Relaxed structures: CsO3Cl

In CsO3Cl, every Cs atom was replaced by K, Rb or Tl. Each began in the structure of CsO3Cl, and the atoms and the lattice relaxed within its symmetry.

KO3Cl (R3m), relaxed in HSE06 (VASP) (doubtful: it relaxed to a cell whose proportions differ from the given one's by over 8%):
{"group": "R3m", "cell": {"a": 5.754, "c": 9.019}, "sites": [["Cl", "3a", 0, 0, 0.4683], ["K", "3a", 0, 0, 0.9708], ["O", "9b", 0.0592, 0.5296, 0.0733]]}

RbO3Cl (R3m), relaxed in HSE06 (VASP) (doubtful: it relaxed to a cell whose proportions differ from the given one's by over 8%):
{"group": "R3m", "cell": {"a": 6.052, "c": 8.777}, "sites": [["Cl", "3a", 0, 0, 0.4663], ["O", "9b", 0.0728, 0.5364, 0.0696], ["Rb", "3a", 0, 0, 0.9838]]}

TlO3Cl (R3m), relaxed in PBEsol (VASP):
{"group": "R3m", "cell": {"a": 5.958, "c": 8.204}, "sites": [["Cl", "3a", 0, 0, 0.4699], ["O", "9b", 0.0636, 0.5318, 0.0664], ["Tl", "3a", 0, 0, 0.9896]]}

TlO3Cl (R3m), relaxed in HSE06 (VASP) (doubtful: it relaxed to a cell whose proportions differ from the given one's by over 8%):
{"group": "R3m", "cell": {"a": 6.053, "c": 8.888}, "sites": [["Cl", "3a", 0, 0, 0.4689], ["O", "9b", 0.0725, 0.5362, 0.073], ["Tl", "3a", 0, 0, 0.971]]}

TlO3Cl (R3m), relaxed in WC (SIESTA):
{"group": "R3m", "cell": {"a": 5.968, "c": 7.976}, "sites": [["Cl", "3a", 0, 0, 0.4686], ["O", "9b", 0.0578, 0.5289, 0.0616], ["Tl", "3a", 0, 0, 0.0054]]}

RbO3Cl (R3m), held on the lattice of CsO3Cl, relaxed in r2SCAN (VASP):
{"group": "R3m", "cell": {"a": 6.416, "c": 8.174}, "sites": [["Cl", "3a", 0, 0, 0.4674], ["O", "9b", 0.0843, 0.5421, 0.0647], ["Rb", "3a", 0, 0, 0.9975]]}

RbO3Cl (R3m), held on the lattice of CsO3Cl, relaxed in PBEsol (VASP):
{"group": "R3m", "cell": {"a": 6.343, "c": 8.303}, "sites": [["Cl", "3a", 0, 0, 0.4682], ["O", "9b", 0.0799, 0.5399, 0.0663], ["Rb", "3a", 0, 0, 0.9917]]}

RbO3Cl (R3m), held on the lattice of CsO3Cl, relaxed in HSE06 (VASP):
{"group": "R3m", "cell": {"a": 6.444, "c": 8.608}, "sites": [["Cl", "3a", 0, 0, 0.4679], ["O", "9b", 0.0882, 0.5441, 0.0704], ["Rb", "3a", 0, 0, 0.98]]}

RbO3Cl (R3m), held on the lattice of CsO3Cl, relaxed in WC (SIESTA):
{"group": "R3m", "cell": {"a": 6.302, "c": 8.178}, "sites": [["Cl", "3a", 0, 0, 0.4667], ["O", "9b", 0.0722, 0.5361, 0.0625], ["Rb", "3a", 0, 0, 0.0048]]}
